Relaxed structures: C6H4N2O4

Hydrostatic pressure was applied to C6H4N2O4. The atoms and the lattice relaxed at each pressure.

C6H4N2O4 (P21/c), relaxed in rVV10 (our DFT code):
{"group": "P2_1/c", "cell": {"a": 5.492, "b": 5.436, "c": 11.939, "beta": 114.55}, "sites": [["C", "4e", 0.2479, 0.614, 0.9651], ["C", "4e", 0.2748, 0.0813, 0.3956], ["C", "4e", 0.4736, 0.6905, 0.0681], ["H", "4e", 0.0572, 0.7075, 0.9391], ["H", "4e", 0.1057, 0.1456, 0.3144], ["N", "4e", 0.4447, 0.6041, 0.6425], ["O", "4e", 0.215, 0.5386, 0.6248], ["O", "4e", 0.3479, 0.0062, 0.781]]}

C6H4N2O4 (P21/c), relaxed in r2SCAN+D3(BJ) (our DFT code):
{"group": "P2_1/c", "cell": {"a": 5.591, "b": 5.363, "c": 12.019, "beta": 115.76}, "sites": [["C", "4e", 0.2507, 0.6118, 0.9657], ["C", "4e", 0.2758, 0.0821, 0.3956], ["C", "4e", 0.4755, 0.689, 0.0687], ["H", "4e", 0.0623, 0.7036, 0.9406], ["H", "4e", 0.1076, 0.1474, 0.3143], ["N", "4e", 0.4486, 0.6074, 0.6437], ["O", "4e", 0.2246, 0.5403, 0.6236], ["O", "4e", 0.3479, 0.0146, 0.7776]]}

C6H4N2O4 (P21/c), relaxed in r2SCAN+D4 (our DFT code):
{"group": "P2_1/c", "cell": {"a": 5.595, "b": 5.37, "c": 12.048, "beta": 115.67}, "sites": [["C", "4e", 0.2515, 0.6124, 0.9659], ["C", "4e", 0.2764, 0.0809, 0.3957], ["C", "4e", 0.4757, 0.6884, 0.0687], ["H", "4e", 0.0636, 0.7045, 0.941], ["H", "4e", 0.1085, 0.1453, 0.3145], ["N", "4e", 0.4489, 0.6085, 0.6438], ["O", "4e", 0.2253, 0.5411, 0.6237], ["O", "4e", 0.3479, 0.0166, 0.7775]]}

C6H4N2O4 (P21/c), at 1.5 GPa, relaxed in HSE06+D3 (VASP):
{"group": "P2_1/c", "cell": {"a": 5.45, "b": 5.324, "c": 11.617, "beta": 114.47}, "sites": [["C", "4e", 0.2478, 0.613, 0.9668], ["C", "4e", 0.2719, 0.0877, 0.3971], ["C", "4e", 0.4764, 0.6953, 0.0683], ["H", "4e", 0.057, 0.7064, 0.9421], ["H", "4e", 0.1002, 0.1578, 0.317], ["N", "4e", 0.4511, 0.5951, 0.6428], ["O", "4e", 0.2247, 0.5247, 0.6243], ["O", "4e", 0.342, 0.5003, 0.2801]]}

C6H4N2O4 (P21/c), at 1.5 GPa, relaxed in rVV10 (our DFT code):
{"group": "P2_1/c", "cell": {"a": 5.429, "b": 5.377, "c": 11.37, "beta": 114.64}, "sites": [["C", "4e", 0.2419, 0.6081, 0.965], ["C", "4e", 0.2694, 0.0954, 0.3961], ["C", "4e", 0.4731, 0.6981, 0.0677], ["H", "4e", 0.047, 0.698, 0.9386], ["H", "4e", 0.0962, 0.1714, 0.3153], ["N", "4e", 0.4447, 0.5887, 0.6419], ["O", "4e", 0.2131, 0.5237, 0.6252], ["O", "4e", 0.345, 0.517, 0.282]]}

C6H4N2O4 (P21/c), at 1.5 GPa, relaxed in r2SCAN+D3(BJ) (our DFT code):
{"group": "P2_1/c", "cell": {"a": 5.533, "b": 5.263, "c": 11.43, "beta": 115.89}, "sites": [["C", "4e", 0.2454, 0.606, 0.9664], ["C", "4e", 0.2701, 0.0983, 0.3965], ["C", "4e", 0.4758, 0.6987, 0.0684], ["H", "4e", 0.0532, 0.6943, 0.9415], ["H", "4e", 0.0977, 0.1768, 0.3161], ["N", "4e", 0.4502, 0.5874, 0.6434], ["O", "4e", 0.2247, 0.5198, 0.624], ["O", "4e", 0.3431, 0.5139, 0.278]]}

C6H4N2O4 (P21/c), at 1.5 GPa, relaxed in r2SCAN+D4 (our DFT code):
{"group": "P2_1/c", "cell": {"a": 5.536, "b": 5.281, "c": 11.422, "beta": 115.85}, "sites": [["C", "4e", 0.2458, 0.6061, 0.9664], ["C", "4e", 0.2703, 0.0978, 0.3966], ["C", "4e", 0.4761, 0.6983, 0.0684], ["H", "4e", 0.054, 0.6944, 0.9416], ["H", "4e", 0.0979, 0.176, 0.3162], ["N", "4e", 0.4507, 0.5883, 0.6433], ["O", "4e", 0.2255, 0.5205, 0.6238], ["O", "4e", 0.3428, 0.5125, 0.2781]]}

C6H4N2O4 (P21/c), at 3 GPa, relaxed in HSE06+D3 (VASP):
{"group": "P2_1/c", "cell": {"a": 5.401, "b": 5.26, "c": 11.264, "beta": 114.65}, "sites": [["C", "4e", 0.2436, 0.6095, 0.9668], ["C", "4e", 0.2682, 0.0967, 0.3971], ["C", "4e", 0.4759, 0.7002, 0.0683], ["H", "4e", 0.0498, 0.7011, 0.9419], ["H", "4e", 0.0939, 0.1743, 0.3172], ["N", "4e", 0.4507, 0.5849, 0.643], ["O", "4e", 0.2225, 0.5149, 0.6249], ["O", "4e", 0.34, 0.5158, 0.2798]]}

C6H4N2O4 (P21/c), at 3 GPa, relaxed in rVV10 (our DFT code):
{"group": "P2_1/c", "cell": {"a": 5.385, "b": 5.342, "c": 11.018, "beta": 114.84}, "sites": [["C", "4e", 0.2381, 0.6045, 0.9648], ["C", "4e", 0.2661, 0.1035, 0.3961], ["C", "4e", 0.4725, 0.7021, 0.0675], ["H", "4e", 0.0404, 0.6924, 0.938], ["H", "4e", 0.0907, 0.1866, 0.3156], ["N", "4e", 0.4444, 0.5804, 0.6416], ["O", "4e", 0.2114, 0.5157, 0.6256], ["O", "4e", 0.3431, 0.53, 0.2826]]}

C6H4N2O4 (P21/c), at 3 GPa, relaxed in r2SCAN+D3(BJ) (our DFT code):
{"group": "P2_1/c", "cell": {"a": 5.487, "b": 5.223, "c": 11.063, "beta": 116.14}, "sites": [["C", "4e", 0.2417, 0.6024, 0.9664], ["C", "4e", 0.2667, 0.1071, 0.3967], ["C", "4e", 0.4756, 0.7033, 0.0683], ["H", "4e", 0.047, 0.6886, 0.9414], ["H", "4e", 0.092, 0.1931, 0.3166], ["N", "4e", 0.4505, 0.5778, 0.6433], ["O", "4e", 0.2235, 0.5104, 0.6242], ["O", "4e", 0.3405, 0.5285, 0.2782]]}

C6H4N2O4 (P21/c), at 3 GPa, relaxed in r2SCAN+D4 (our DFT code):
{"group": "P2_1/c", "cell": {"a": 5.484, "b": 5.234, "c": 11.071, "beta": 116.02}, "sites": [["C", "4e", 0.2421, 0.6029, 0.9664], ["C", "4e", 0.2668, 0.1061, 0.3967], ["C", "4e", 0.4758, 0.7028, 0.0683], ["H", "4e", 0.0476, 0.6896, 0.9415], ["H", "4e", 0.0923, 0.1913, 0.3165], ["N", "4e", 0.4507, 0.5788, 0.6433], ["O", "4e", 0.2238, 0.5111, 0.6242], ["O", "4e", 0.3403, 0.5269, 0.2782]]}

C6H4N2O4 (P21/c), at 4.5 GPa, relaxed in HSE06+D3 (VASP):
{"group": "P2_1/c", "cell": {"a": 5.373, "b": 5.215, "c": 10.999, "beta": 115.03}, "sites": [["C", "4e", 0.2401, 0.606, 0.9666], ["C", "4e", 0.2654, 0.1041, 0.397], ["C", "4e", 0.4752, 0.7036, 0.0682], ["H", "4e", 0.0439, 0.6956, 0.9413], ["H", "4e", 0.0893, 0.188, 0.3171], ["N", "4e", 0.4499, 0.578, 0.643], ["O", "4e", 0.2204, 0.5089, 0.6252], ["O", "4e", 0.3391, 0.5273, 0.2798]]}

C6H4N2O4 (P21/c), at 4.5 GPa, relaxed in rVV10 (our DFT code):
{"group": "P2_1/c", "cell": {"a": 5.34, "b": 5.323, "c": 10.759, "beta": 114.95}, "sites": [["C", "4e", 0.2348, 0.6021, 0.9643], ["C", "4e", 0.2637, 0.1088, 0.396], ["C", "4e", 0.4716, 0.7045, 0.0674], ["H", "4e", 0.0348, 0.6888, 0.9369], ["H", "4e", 0.0869, 0.1965, 0.3156], ["N", "4e", 0.4435, 0.5754, 0.6413], ["O", "4e", 0.209, 0.5113, 0.626], ["O", "4e", 0.3423, 0.5386, 0.2835]]}

C6H4N2O4 (P21/c), at 4.5 GPa, relaxed in r2SCAN+D3(BJ) (our DFT code):
{"group": "P2_1/c", "cell": {"a": 5.448, "b": 5.188, "c": 10.817, "beta": 116.35}, "sites": [["C", "4e", 0.2388, 0.6, 0.9663], ["C", "4e", 0.2643, 0.1128, 0.3967], ["C", "4e", 0.4751, 0.7061, 0.0683], ["H", "4e", 0.0421, 0.6852, 0.9411], ["H", "4e", 0.0881, 0.2038, 0.3166], ["N", "4e", 0.4501, 0.5717, 0.6432], ["O", "4e", 0.2217, 0.5043, 0.6245], ["O", "4e", 0.3389, 0.5382, 0.2783]]}

C6H4N2O4 (P21/c), at 4.5 GPa, relaxed in r2SCAN+D4 (our DFT code):
{"group": "P2_1/c", "cell": {"a": 5.438, "b": 5.202, "c": 10.814, "beta": 116.14}, "sites": [["C", "4e", 0.239, 0.6008, 0.9662], ["C", "4e", 0.2644, 0.1116, 0.3966], ["C", "4e", 0.4752, 0.7057, 0.0682], ["H", "4e", 0.0424, 0.6864, 0.941], ["H", "4e", 0.0884, 0.2016, 0.3165], ["N", "4e", 0.4502, 0.5727, 0.6432], ["O", "4e", 0.2218, 0.5051, 0.6246], ["O", "4e", 0.3388, 0.5365, 0.2784]]}
